Relaxed structures: ScZr3Co8

In ScZr3Co8, one Sc atom in 4 was replaced by Ti or Lu. All runs used one cell of 48 atoms, in which the atoms and the lattice relaxed.

ScZr3Co8 (R3m), relaxed in HSEsol:
{"group": "R3m", "cell": {"a": 4.76, "c": 23.299}, "sites": [["Co", "3a", 0, 0, 0.1867], ["Co", "3a", 0, 0, 0.6862], ["Co", "9b", 0.0008, 0.5004, 0.437], ["Co", "9b", 0.1681, 0.3362, 0.2698], ["Sc", "3a", 0, 0, 0.0008], ["Zr", "3a", 0, 0, 0.3716], ["Zr", "3a", 0, 0, 0.4974], ["Zr", "3a", 0, 0, 0.8765]]}

ScZr3Co8 (R3m), relaxed in HSE06:
{"group": "R3m", "cell": {"a": 4.809, "c": 23.498}, "sites": [["Co", "3a", 0, 0, 0.1868], ["Co", "3a", 0, 0, 0.6861], ["Co", "9b", 0.0008, 0.5004, 0.437], ["Co", "9b", 0.1683, 0.3365, 0.2697], ["Sc", "3a", 0, 0, 0.0008], ["Zr", "3a", 0, 0, 0.3714], ["Zr", "3a", 0, 0, 0.4974], ["Zr", "3a", 0, 0, 0.8767]]}

Ti substituting for Sc in ScZr3Co8 (R3m), 1 in 4, relaxed in r2SCAN:
{"group": "R3m", "cell": {"a": 9.634, "c": 23.602}, "sites": [["Co", "3a", 0, 0, 0.3135], ["Co", "3a", 0, 0, 0.8136], ["Co", "9b", 0.0001, 0.5, 0.8134], ["Co", "9b", 0.083, 0.166, 0.2298], ["Co", "9b", 0.084, 0.1681, 0.7302], ["Co", "9b", 0.1652, 0.0826, 0.898], ["Co", "9b", 0.1657, 0.0828, 0.3968], ["Co", "9b", 0.1688, 0.3376, 0.6472], ["Co", "18c", 0.0003, 0.2503, 0.5631], ["Co", "18c", 0.0864, 0.4193, 0.7296], ["Sc", "9b", 0.0002, 0.5001, 0.9997], ["Ti", "3a", 0, 0, 0.9991], ["Zr", "3a", 0, 0, 0.1227], ["Zr", "3a", 0, 0, 0.5021], ["Zr", "3a", 0, 0, 0.6279], ["Zr", "9b", 0.0027, 0.5014, 0.6281], ["Zr", "9b", 0.1667, 0.3334, 0.8354], ["Zr", "9b", 0.1669, 0.3338, 0.4572]]}

Ti substituting for Sc in ScZr3Co8 (R3m), 1 in 4, relaxed in PBEsol:
{"group": "R3m", "cell": {"a": 9.583, "c": 23.475}, "sites": [["Co", "3a", 0, 0, 0.3135], ["Co", "3a", 0, 0, 0.8136], ["Co", "9b", 0.0001, 0.5, 0.8134], ["Co", "9b", 0.0831, 0.1661, 0.2298], ["Co", "9b", 0.084, 0.168, 0.7302], ["Co", "9b", 0.1653, 0.0827, 0.8979], ["Co", "9b", 0.1658, 0.0829, 0.3969], ["Co", "9b", 0.1687, 0.3374, 0.6471], ["Co", "18c", 0.0003, 0.2502, 0.5632], ["Co", "18c", 0.0862, 0.4192, 0.7296], ["Sc", "9b", 0.0002, 0.5001, 0.9998], ["Ti", "3a", 0, 0, 0.9992], ["Zr", "3a", 0, 0, 0.1228], ["Zr", "3a", 0, 0, 0.502], ["Zr", "3a", 0, 0, 0.6278], ["Zr", "9b", 0.0026, 0.5013, 0.6279], ["Zr", "9b", 0.1667, 0.3335, 0.8353], ["Zr", "9b", 0.1668, 0.3336, 0.4574]]}

Ti substituting for Sc in ScZr3Co8 (R3m), 1 in 4, relaxed in HSEsol:
{"group": "R3m", "cell": {"a": 9.504, "c": 23.275}, "sites": [["Co", "3a", 0, 0, 0.1864], ["Co", "3a", 0, 0, 0.6866], ["Co", "9b", 0.0045, 0.5022, 0.6858], ["Co", "9b", 0.0824, 0.1649, 0.6031], ["Co", "9b", 0.0826, 0.1652, 0.1014], ["Co", "9b", 0.1653, 0.0826, 0.7702], ["Co", "9b", 0.1667, 0.3334, 0.52], ["Co", "9b", 0.1682, 0.0841, 0.2697], ["Co", "18c", 0.0009, 0.2472, 0.9373], ["Co", "18c", 0.0832, 0.4161, 0.1036], ["Sc", "9b", 0.1669, 0.3338, 0.3344], ["Ti", "3a", 0, 0, 0.0035], ["Zr", "3a", 0, 0, 0.3707], ["Zr", "3a", 0, 0, 0.497], ["Zr", "3a", 0, 0, 0.879], ["Zr", "9b", 0.0001, 0.5001, 0.4971], ["Zr", "9b", 0.0017, 0.5009, 0.8768], ["Zr", "9b", 0.1681, 0.3362, 0.7044]]}

Ti substituting for Sc in ScZr3Co8 (R3m), 1 in 4, relaxed in HSE06:
{"group": "R3m", "cell": {"a": 9.594, "c": 23.521}, "sites": [["Co", "3a", 0, 0, 0.3134], ["Co", "3a", 0, 0, 0.8138], ["Co", "9b", 0.0825, 0.165, 0.2297], ["Co", "9b", 0.0843, 0.1686, 0.7307], ["Co", "9b", 0.1646, 0.0823, 0.3969], ["Co", "9b", 0.1656, 0.0828, 0.8988], ["Co", "9b", 0.1667, 0.3335, 0.1466], ["Co", "9b", 0.1683, 0.3367, 0.6477], ["Co", "18c", 0.0003, 0.2507, 0.563], ["Co", "18c", 0.087, 0.4192, 0.7292], ["Sc", "9b", 0.0006, 0.5003, 0.9989], ["Ti", "3a", 0, 0, 0.9948], ["Zr", "3a", 0, 0, 0.1196], ["Zr", "3a", 0, 0, 0.5036], ["Zr", "3a", 0, 0, 0.6302], ["Zr", "9b", 0.0001, 0.5, 0.503], ["Zr", "9b", 0.0036, 0.5018, 0.6291], ["Zr", "9b", 0.1677, 0.3355, 0.4565]]}

Lu substituting for Sc in ScZr3Co8 (R3m), 1 in 4, relaxed in r2SCAN:
{"group": "R3m", "cell": {"a": 9.664, "c": 23.669}, "sites": [["Co", "3a", 0, 0, 0.1868], ["Co", "3a", 0, 0, 0.6861], ["Co", "9b", 0.0001, 0.5001, 0.1866], ["Co", "9b", 0.0828, 0.1655, 0.6031], ["Co", "9b", 0.084, 0.1679, 0.1044], ["Co", "9b", 0.1669, 0.0835, 0.7702], ["Co", "9b", 0.1673, 0.0837, 0.2698], ["Co", "9b", 0.1678, 0.3356, 0.0198], ["Co", "18c", 0.0011, 0.2521, 0.9361], ["Co", "18c", 0.0834, 0.4167, 0.1036], ["Lu", "3a", 0, 0, 0.0001], ["Sc", "9b", 0.001, 0.5005, 0.9999], ["Zr", "3a", 0, 0, 0.3725], ["Zr", "3a", 0, 0, 0.498], ["Zr", "3a", 0, 0, 0.8744], ["Zr", "9b", 0.0042, 0.5021, 0.3727], ["Zr", "9b", 0.1669, 0.3338, 0.2092], ["Zr", "9b", 0.1671, 0.3342, 0.8315]]}

Lu substituting for Sc in ScZr3Co8 (R3m), 1 in 4, relaxed in PBEsol:
{"group": "R3m", "cell": {"a": 9.611, "c": 23.543}, "sites": [["Co", "3a", 0, 0, 0.1868], ["Co", "3a", 0, 0, 0.6862], ["Co", "9b", 0.0001, 0.5, 0.1866], ["Co", "9b", 0.0828, 0.1656, 0.6031], ["Co", "9b", 0.0839, 0.1678, 0.1043], ["Co", "9b", 0.1669, 0.0834, 0.7702], ["Co", "9b", 0.1672, 0.0836, 0.2697], ["Co", "9b", 0.1678, 0.3355, 0.0198], ["Co", "18c", 0.0011, 0.252, 0.9361], ["Co", "18c", 0.0834, 0.4167, 0.1036], ["Lu", "3a", 0, 0, 0], ["Sc", "9b", 0.001, 0.5005, 0.9999], ["Zr", "3a", 0, 0, 0.3725], ["Zr", "3a", 0, 0, 0.4981], ["Zr", "3a", 0, 0, 0.8744], ["Zr", "9b", 0.004, 0.502, 0.3728], ["Zr", "9b", 0.1668, 0.3337, 0.2092], ["Zr", "9b", 0.1671, 0.3342, 0.8316]]}

Lu substituting for Sc in ScZr3Co8 (R3m), 1 in 4, relaxed in HSEsol:
{"group": "R3m", "cell": {"a": 9.536, "c": 23.331}, "sites": [["Co", "3a", 0, 0, 0.187], ["Co", "3a", 0, 0, 0.6859], ["Co", "9b", 0.0002, 0.5001, 0.1866], ["Co", "9b", 0.0826, 0.1651, 0.6031], ["Co", "9b", 0.0844, 0.1687, 0.1047], ["Co", "9b", 0.167, 0.0835, 0.7703], ["Co", "9b", 0.1677, 0.0839, 0.2698], ["Co", "9b", 0.168, 0.336, 0.0198], ["Co", "18c", 0.0014, 0.2528, 0.936], ["Co", "18c", 0.0837, 0.4169, 0.1036], ["Lu", "3a", 0, 0, 0.0006], ["Sc", "9b", 0.0019, 0.501, 0.0003], ["Zr", "3a", 0, 0, 0.372], ["Zr", "3a", 0, 0, 0.4973], ["Zr", "3a", 0, 0, 0.8742], ["Zr", "9b", 0.006, 0.503, 0.3723], ["Zr", "9b", 0.1672, 0.3344, 0.2097], ["Zr", "9b", 0.1676, 0.3351, 0.8311]]}

Lu substituting for Sc in ScZr3Co8 (R3m), 1 in 4, relaxed in HSE06:
{"group": "R3m", "cell": {"a": 9.632, "c": 23.544}, "sites": [["Co", "3a", 0, 0, 0.187], ["Co", "3a", 0, 0, 0.6856], ["Co", "9b", 0.0825, 0.165, 0.6031], ["Co", "9b", 0.0844, 0.1689, 0.1048], ["Co", "9b", 0.1667, 0.3333, 0.52], ["Co", "9b", 0.1671, 0.0836, 0.7703], ["Co", "9b", 0.1679, 0.084, 0.2698], ["Co", "9b", 0.1681, 0.3361, 0.0197], ["Co", "18c", 0.0016, 0.2529, 0.9359], ["Co", "18c", 0.0837, 0.4169, 0.1036], ["Lu", "3a", 0, 0, 0.0007], ["Sc", "9b", 0.0022, 0.5011, 0.0003], ["Zr", "3a", 0, 0, 0.3719], ["Zr", "3a", 0, 0, 0.4973], ["Zr", "3a", 0, 0, 0.8741], ["Zr", "9b", 0.0069, 0.5035, 0.3722], ["Zr", "9b", 0.1674, 0.3348, 0.2099], ["Zr", "9b", 0.1676, 0.3352, 0.8312]]}
